Relaxed structures: LaPd2Au

In LaPd2Au, one La atom in 8 was replaced by Sr, Ba or Hf. All runs used one cell of 32 atoms, in which the atoms and the lattice relaxed.

Sr substituting for La in LaPd2Au (Pmma), 1 in 8, relaxed in r2SCAN:
{"group": "Imm2", "cell": {"a": 8.739, "b": 10.828, "c": 13.965}, "sites": [["Au", "4c", 0.2428, 0.5, 0.1853], ["Au", "4c", 0.2494, 0, 0.1873], ["Au", "8e", 0.2498, 0.2468, 0.3133], ["La", "2a", 0, 0, 0.3557], ["La", "2b", 0, 0.5, 0.3551], ["La", "2b", 0, 0.5, 0.853], ["La", "4d", 0, 0.2487, 0.1448], ["La", "4d", 0, 0.2505, 0.6459], ["Pd", "2a", 0, 0, 0.0668], ["Pd", "2a", 0, 0, 0.5706], ["Pd", "2b", 0, 0.5, 0.0622], ["Pd", "2b", 0, 0.5, 0.5668], ["Pd", "4d", 0, 0.2521, 0.4334], ["Pd", "4d", 0, 0.2545, 0.9346], ["Pd", "8e", 0.2471, 0.1248, 0.5002], ["Pd", "8e", 0.2491, 0.1256, 0.0014], ["Sr", "2a", 0, 0, 0.8477]]}

Sr substituting for La in LaPd2Au (Pmma), 1 in 8, relaxed in PBEsol:
{"group": "Imm2", "cell": {"a": 8.7, "b": 10.7, "c": 13.724}, "sites": [["Au", "4c", 0.2434, 0, 0.1851], ["Au", "4c", 0.2494, 0.5, 0.187], ["Au", "8e", 0.2496, 0.2533, 0.3136], ["La", "2a", 0, 0, 0.3535], ["La", "2a", 0, 0, 0.8515], ["La", "2b", 0, 0.5, 0.354], ["La", "4d", 0, 0.2496, 0.6475], ["La", "4d", 0, 0.2513, 0.1464], ["Pd", "2a", 0, 0, 0.0617], ["Pd", "2a", 0, 0, 0.5658], ["Pd", "2b", 0, 0.5, 0.0657], ["Pd", "2b", 0, 0.5, 0.5692], ["Pd", "4d", 0, 0.2461, 0.9354], ["Pd", "4d", 0, 0.2483, 0.4344], ["Pd", "8e", 0.2476, 0.3751, 0.5003], ["Pd", "8e", 0.2494, 0.3744, 0.0012], ["Sr", "2b", 0, 0.5, 0.8465]]}

Ba substituting for La in LaPd2Au (Pmma), 1 in 8, relaxed in r2SCAN:
{"group": "Imm2", "cell": {"a": 8.744, "b": 10.861, "c": 14.047}, "sites": [["Au", "4c", 0.2352, 0.5, 0.1824], ["Au", "4c", 0.2489, 0, 0.1875], ["Au", "8e", 0.2493, 0.2375, 0.3135], ["Ba", "2a", 0, 0, 0.8451], ["La", "2a", 0, 0, 0.3573], ["La", "2b", 0, 0.5, 0.3558], ["La", "2b", 0, 0.5, 0.8511], ["La", "4d", 0, 0.2494, 0.1454], ["La", "4d", 0, 0.2521, 0.6445], ["Pd", "2a", 0, 0, 0.0679], ["Pd", "2a", 0, 0, 0.574], ["Pd", "2b", 0, 0.5, 0.0565], ["Pd", "2b", 0, 0.5, 0.5667], ["Pd", "4d", 0, 0.2545, 0.4328], ["Pd", "4d", 0, 0.2571, 0.9362], ["Pd", "8e", 0.2444, 0.1247, 0.5003], ["Pd", "8e", 0.2491, 0.1264, 0.0032]]}

Ba substituting for La in LaPd2Au (Pmma), 1 in 8, relaxed in PBEsol:
{"group": "Imm2", "cell": {"a": 8.707, "b": 10.727, "c": 13.788}, "sites": [["Au", "4c", 0.2371, 0, 0.1829], ["Au", "4c", 0.2486, 0.5, 0.1871], ["Au", "8e", 0.2487, 0.2606, 0.3138], ["Ba", "2b", 0, 0.5, 0.844], ["La", "2a", 0, 0, 0.3545], ["La", "2a", 0, 0, 0.8498], ["La", "2b", 0, 0.5, 0.3554], ["La", "4d", 0, 0.2485, 0.6468], ["La", "4d", 0, 0.2507, 0.1465], ["Pd", "2a", 0, 0, 0.0573], ["Pd", "2a", 0, 0, 0.5662], ["Pd", "2b", 0, 0.5, 0.0661], ["Pd", "2b", 0, 0.5, 0.5719], ["Pd", "4d", 0, 0.244, 0.9363], ["Pd", "4d", 0, 0.2468, 0.4345], ["Pd", "8e", 0.2456, 0.3753, 0.5004], ["Pd", "8e", 0.2495, 0.3738, 0.0024]]}

Hf substituting for La in LaPd2Au (Pmma), 1 in 8, relaxed in r2SCAN:
{"group": "Imm2", "cell": {"a": 8.705, "b": 10.869, "c": 13.658}, "sites": [["Au", "4c", 0.2173, 0, 0.2958], ["Au", "4c", 0.2458, 0.5, 0.3163], ["Au", "8e", 0.2396, 0.2269, 0.6894], ["Hf", "2a", 0, 0, 0.138], ["La", "2a", 0, 0, 0.6495], ["La", "2b", 0, 0.5, 0.1345], ["La", "2b", 0, 0.5, 0.651], ["La", "4d", 0, 0.2438, 0.8613], ["La", "4d", 0, 0.2485, 0.347], ["Pd", "2a", 0, 0, 0.4412], ["Pd", "2a", 0, 0, 0.9417], ["Pd", "2b", 0, 0.5, 0.4409], ["Pd", "2b", 0, 0.5, 0.8989], ["Pd", "4d", 0, 0.2363, 0.0829], ["Pd", "4d", 0, 0.2439, 0.56], ["Pd", "8e", 0.2372, 0.3746, 0.9926], ["Pd", "8e", 0.2491, 0.1231, 0.0125]]}

Hf substituting for La in LaPd2Au (Pmma), 1 in 8, relaxed in PBEsol:
{"group": "Imm2", "cell": {"a": 8.668, "b": 10.726, "c": 13.447}, "sites": [["Au", "4c", 0.2205, 0.5, 0.7023], ["Au", "4c", 0.2464, 0, 0.6837], ["Au", "8e", 0.2413, 0.269, 0.3107], ["Hf", "2b", 0, 0.5, 0.8604], ["La", "2a", 0, 0, 0.3474], ["La", "2a", 0, 0, 0.8634], ["La", "2b", 0, 0.5, 0.3492], ["La", "4d", 0, 0.251, 0.6533], ["La", "4d", 0, 0.2557, 0.1413], ["Pd", "2a", 0, 0, 0.0972], ["Pd", "2a", 0, 0, 0.5588], ["Pd", "2b", 0, 0.5, 0.0584], ["Pd", "2b", 0, 0.5, 0.5589], ["Pd", "4d", 0, 0.2562, 0.4395], ["Pd", "4d", 0, 0.2617, 0.9203], ["Pd", "8e", 0.2386, 0.1256, 0.0072], ["Pd", "8e", 0.2494, 0.3768, 0.9885]]}
